Relaxed structures: MgGeO3

In MgGeO3, one Ge atom in 6 was replaced by Pt, Au or Pb. All runs used one cell of 30 atoms, in which the atoms and the lattice relaxed.

MgGeO3 (Cmcm), relaxed in vdW-DF3-opt2 (Quantum ESPRESSO):
{"group": "Cmcm", "cell": {"a": 2.817, "b": 9.361, "c": 6.935}, "sites": [["Ge", "4a", 0, 0, 0], ["Mg", "4c", 0, 0.2599, 0.25], ["O", "4c", 0, 0.0833, 0.75], ["O", "8f", 0, 0.3684, 0.5594]]}

Pt substituting for Ge in MgGeO3 (Cmcm), 1 in 6, relaxed in HSE06 (our DFT code):
{"group": "C2/m", "cell": {"a": 9.387, "b": 8.519, "c": 6.973, "beta": 90.56}, "sites": [["Ge", "2c", 0, 0, 0.5], ["Ge", "4g", 0, 0.3382, 0], ["Ge", "4h", 0, 0.3324, 0.5], ["Mg", "4i", 0.2346, 0.5, 0.2814], ["Mg", "8j", 0.2401, 0.1693, 0.2383], ["O", "4i", 0.0916, 0, 0.2582], ["O", "4i", 0.1295, 0.5, 0.9431], ["O", "4i", 0.1297, 0.5, 0.5615], ["O", "8j", 0.0826, 0.334, 0.2551], ["O", "8j", 0.1281, 0.1652, 0.5673], ["O", "8j", 0.1323, 0.1788, 0.9484], ["Pt", "2a", 0, 0, 0]]}

Pt substituting for Ge in MgGeO3 (Cmcm), 1 in 6, relaxed in PBEsol (our DFT code):
{"group": "C2/m", "cell": {"a": 9.392, "b": 8.568, "c": 6.976, "beta": 90.15}, "sites": [["Ge", "2c", 0, 0, 0.5], ["Ge", "4g", 0, 0.3376, 0], ["Ge", "4h", 0, 0.3336, 0.5], ["Mg", "4i", 0.2377, 0.5, 0.2622], ["Mg", "8j", 0.2407, 0.1689, 0.2481], ["O", "4i", 0.0916, 0, 0.2579], ["O", "4i", 0.1317, 0.5, 0.5605], ["O", "4i", 0.1321, 0.5, 0.9441], ["O", "8j", 0.0831, 0.3341, 0.2539], ["O", "8j", 0.1304, 0.1658, 0.5648], ["O", "8j", 0.1345, 0.1776, 0.9474], ["Pt", "2a", 0, 0, 0]]}

Pt substituting for Ge in MgGeO3 (Cmcm), 1 in 6, relaxed in r2SCAN (our DFT code):
{"group": "C2/m", "cell": {"a": 9.38, "b": 8.541, "c": 6.972, "beta": 90.29}, "sites": [["Ge", "2c", 0, 0, 0.5], ["Ge", "4g", 0, 0.338, 0], ["Ge", "4h", 0, 0.333, 0.5], ["Mg", "4i", 0.2366, 0.5, 0.2715], ["Mg", "8j", 0.241, 0.1691, 0.2436], ["O", "4i", 0.0921, 0, 0.259], ["O", "4i", 0.1307, 0.5, 0.9433], ["O", "4i", 0.1307, 0.5, 0.5607], ["O", "8j", 0.0827, 0.334, 0.2544], ["O", "8j", 0.1291, 0.1656, 0.5663], ["O", "8j", 0.1339, 0.179, 0.9472], ["Pt", "2a", 0, 0, 0]]}

Pt substituting for Ge in MgGeO3 (Cmcm), 1 in 6, relaxed in r2SCAN+rVV10 (our DFT code):
{"group": "C2/m", "cell": {"a": 9.343, "b": 8.521, "c": 6.949, "beta": 90.05}, "sites": [["Ge", "2c", 0, 0, 0.5], ["Ge", "4g", 0, 0.3376, 0], ["Ge", "4h", 0, 0.3335, 0.5], ["Mg", "4i", 0.2382, 0.5, 0.2621], ["Mg", "8j", 0.2417, 0.1689, 0.248], ["O", "4i", 0.0921, 0, 0.2588], ["O", "4i", 0.1312, 0.5, 0.5605], ["O", "4i", 0.1315, 0.5, 0.9429], ["O", "8j", 0.0828, 0.334, 0.2535], ["O", "8j", 0.1298, 0.1659, 0.5652], ["O", "8j", 0.1346, 0.1785, 0.9455], ["Pt", "2a", 0, 0, 0]]}

Au substituting for Ge in MgGeO3 (Cmcm), 1 in 6, spin-polarized, relaxed in HSE06 (our DFT code):
{"group": "C2/m", "cell": {"a": 9.48, "b": 8.603, "c": 6.997, "beta": 91.26}, "sites": [["Au", "2a", 0, 0, 0], ["Ge", "2c", 0, 0, 0.5], ["Ge", "4g", 0, 0.3403, 0], ["Ge", "4h", 0, 0.3312, 0.5], ["Mg", "4i", 0.2292, 0.5, 0.3008], ["Mg", "8j", 0.2394, 0.171, 0.227], ["O", "4i", 0.0934, 0, 0.2546], ["O", "4i", 0.1283, 0.5, 0.5653], ["O", "4i", 0.1286, 0.5, 0.9473], ["O", "8j", 0.0825, 0.3336, 0.2591], ["O", "8j", 0.1265, 0.1619, 0.5678], ["O", "8j", 0.1337, 0.1897, 0.9476]]}

Au substituting for Ge in MgGeO3 (Cmcm), 1 in 6, spin-polarized, relaxed in PBEsol (our DFT code):
{"group": "C2/m", "cell": {"a": 9.472, "b": 8.652, "c": 6.991, "beta": 90.86}, "sites": [["Au", "2a", 0, 0, 0], ["Ge", "2c", 0, 0, 0.5], ["Ge", "4g", 0, 0.3394, 0], ["Ge", "4h", 0, 0.3323, 0.5], ["Mg", "4i", 0.2319, 0.5, 0.2842], ["Mg", "8j", 0.2401, 0.17, 0.2361], ["O", "4i", 0.0933, 0, 0.2561], ["O", "4i", 0.1308, 0.5, 0.5631], ["O", "4i", 0.1311, 0.5, 0.9484], ["O", "8j", 0.0825, 0.3335, 0.2575], ["O", "8j", 0.129, 0.1628, 0.5657], ["O", "8j", 0.137, 0.1888, 0.9472]]}

Au substituting for Ge in MgGeO3 (Cmcm), 1 in 6, spin-polarized, relaxed in r2SCAN (our DFT code):
{"group": "C2/m", "cell": {"a": 9.468, "b": 8.625, "c": 6.992, "beta": 91.01}, "sites": [["Au", "2a", 0, 0, 0], ["Ge", "2c", 0, 0, 0.5], ["Ge", "4g", 0, 0.3399, 0], ["Ge", "4h", 0, 0.3317, 0.5], ["Mg", "4i", 0.2308, 0.5, 0.2921], ["Mg", "8j", 0.2402, 0.1705, 0.2321], ["O", "4i", 0.0939, 0, 0.2565], ["O", "4i", 0.1296, 0.5, 0.5642], ["O", "4i", 0.1297, 0.5, 0.9476], ["O", "8j", 0.0824, 0.3335, 0.2583], ["O", "8j", 0.1276, 0.1624, 0.567], ["O", "8j", 0.1354, 0.1902, 0.9467]]}

Au substituting for Ge in MgGeO3 (Cmcm), 1 in 6, spin-polarized, relaxed in r2SCAN+rVV10 (our DFT code):
{"group": "C2/m", "cell": {"a": 9.422, "b": 8.603, "c": 6.958, "beta": 90.67}, "sites": [["Au", "2a", 0, 0, 0], ["Ge", "2c", 0, 0, 0.5], ["Ge", "4g", 0, 0.3392, 0], ["Ge", "4h", 0, 0.3323, 0.5], ["Mg", "4i", 0.2329, 0.5, 0.2819], ["Mg", "8j", 0.2409, 0.17, 0.2369], ["O", "4i", 0.0934, 0, 0.2564], ["O", "4i", 0.1304, 0.5, 0.5629], ["O", "4i", 0.1306, 0.5, 0.9469], ["O", "8j", 0.0823, 0.3335, 0.257], ["O", "8j", 0.1286, 0.1629, 0.5655], ["O", "8j", 0.1367, 0.1892, 0.9448]]}

Pb substituting for Ge in MgGeO3 (Cmcm), 1 in 6, relaxed in HSE06 (our DFT code):
{"group": "C2/m", "cell": {"a": 9.535, "b": 8.614, "c": 7.098, "beta": 90.95}, "sites": [["Ge", "2c", 0, 0, 0.5], ["Ge", "4g", 0, 0.3418, 0], ["Ge", "4h", 0, 0.3303, 0.5], ["Mg", "4i", 0.2263, 0.5, 0.315], ["Mg", "8j", 0.2419, 0.1733, 0.2292], ["O", "4i", 0.1002, 0, 0.2688], ["O", "4i", 0.1258, 0.5, 0.5655], ["O", "4i", 0.1267, 0.5, 0.9441], ["O", "8j", 0.0838, 0.3336, 0.2597], ["O", "8j", 0.1249, 0.1639, 0.573], ["O", "8j", 0.1336, 0.1915, 0.9465], ["Pb", "2a", 0, 0, 0]]}

Pb substituting for Ge in MgGeO3 (Cmcm), 1 in 6, relaxed in PBEsol (our DFT code):
{"group": "C2/m", "cell": {"a": 9.551, "b": 8.663, "c": 7.107, "beta": 90.68}, "sites": [["Ge", "2c", 0, 0, 0.5], ["Ge", "4g", 0, 0.3413, 0], ["Ge", "4h", 0, 0.3308, 0.5], ["Mg", "4i", 0.2273, 0.5, 0.3071], ["Mg", "8j", 0.2425, 0.1725, 0.2343], ["O", "4i", 0.1008, 0, 0.2697], ["O", "4i", 0.1278, 0.5, 0.5644], ["O", "4i", 0.1287, 0.5, 0.945], ["O", "8j", 0.0838, 0.3333, 0.2586], ["O", "8j", 0.1269, 0.1645, 0.5714], ["O", "8j", 0.1359, 0.1913, 0.9456], ["Pb", "2a", 0, 0, 0]]}

Pb substituting for Ge in MgGeO3 (Cmcm), 1 in 6, relaxed in r2SCAN (our DFT code):
{"group": "C2/m", "cell": {"a": 9.529, "b": 8.633, "c": 7.102, "beta": 90.73}, "sites": [["Ge", "2c", 0, 0, 0.5], ["Ge", "4g", 0, 0.3415, 0], ["Ge", "4h", 0, 0.3305, 0.5], ["Mg", "4i", 0.2273, 0.5, 0.3104], ["Mg", "8j", 0.2427, 0.1727, 0.2327], ["O", "4i", 0.1005, 0, 0.2698], ["O", "4i", 0.1269, 0.5, 0.5646], ["O", "4i", 0.1276, 0.5, 0.9439], ["O", "8j", 0.0838, 0.3335, 0.259], ["O", "8j", 0.126, 0.1644, 0.5722], ["O", "8j", 0.1348, 0.1917, 0.9454], ["Pb", "2a", 0, 0, 0]]}

Pb substituting for Ge in MgGeO3 (Cmcm), 1 in 6, relaxed in vdW-DF3-opt2 (Quantum ESPRESSO):
{"group": "C2/m", "cell": {"a": 9.538, "b": 8.658, "c": 7.101, "beta": 90.5}, "sites": [["Ge", "2c", 0, 0, 0.5], ["Ge", "4g", 0, 0.3412, 0], ["Ge", "4h", 0, 0.3308, 0.5], ["Mg", "4i", 0.228, 0.5, 0.305], ["Mg", "8j", 0.2429, 0.1723, 0.2362], ["O", "4i", 0.1006, 0, 0.2699], ["O", "4i", 0.128, 0.5, 0.5638], ["O", "4i", 0.1286, 0.5, 0.9447], ["O", "8j", 0.0839, 0.3333, 0.2585], ["O", "8j", 0.127, 0.1647, 0.5707], ["O", "8j", 0.1358, 0.1915, 0.9446], ["Pb", "2a", 0, 0, 0]]}

Pb substituting for Ge in MgGeO3 (Cmcm), 1 in 6, relaxed in r2SCAN+rVV10 (our DFT code):
{"group": "C2/m", "cell": {"a": 9.484, "b": 8.614, "c": 7.072, "beta": 90.4}, "sites": [["Ge", "2c", 0, 0, 0.5], ["Ge", "4g", 0, 0.3411, 0], ["Ge", "4h", 0, 0.3309, 0.5], ["Mg", "4i", 0.2285, 0.5, 0.3041], ["Mg", "8j", 0.2433, 0.1721, 0.2363], ["O", "4i", 0.1001, 0, 0.2697], ["O", "4i", 0.1278, 0.5, 0.5631], ["O", "4i", 0.1285, 0.5, 0.9431], ["O", "8j", 0.0836, 0.3334, 0.2577], ["O", "8j", 0.1269, 0.165, 0.5707], ["O", "8j", 0.1357, 0.1909, 0.9435], ["Pb", "2a", 0, 0, 0]]}
